Relaxed structures: Mo2VSe4Te2

In Mo2VSe4Te2, every Mo atom was replaced by Nb, Sn, Hf or Re. Each began in the structure of Mo2VSe4Te2, and the atoms and the lattice relaxed within its symmetry.

Nb2VSe4Te2 (P3m1), spin-polarized, unstable to distortion according to a learned potential, relaxed in rev-vdW-DF2 (VASP):
{"group": "P3m1", "cell": {"a": 3.484, "c": 20.245}, "sites": [["Nb", "1a", 0, 0, 0.356], ["Nb", "1b", "1/3", "2/3", 0.6723], ["Se", "1a", 0, 0, 0.5899], ["Se", "1a", 0, 0, 0.755], ["Se", "1b", "1/3", "2/3", 0.2735], ["Se", "1b", "1/3", "2/3", 0.4386], ["Te", "1b", "1/3", "2/3", 0.0885], ["Te", "1b", "1/3", "2/3", 0.9126], ["V", "1a", 0, 0, 0.0005]]}

Hf2VSe4Te2 (P3m1), held on the lattice of Mo2VSe4Te2, spin-polarized, relaxed in rev-vdW-DF2 (VASP):
{"group": "P3m1", "cell": {"a": 3.369, "c": 20.623}, "sites": [["Hf", "1a", 0, 0, 0.3547], ["Hf", "1b", "1/3", "2/3", 0.6726], ["Se", "1a", 0, 0, 0.5875], ["Se", "1a", 0, 0, 0.7586], ["Se", "1b", "1/3", "2/3", 0.269], ["Se", "1b", "1/3", "2/3", 0.4401], ["Te", "1b", "1/3", "2/3", 0.0904], ["Te", "1b", "1/3", "2/3", 0.9125], ["V", "1a", 0, 0, 0.0014]]}
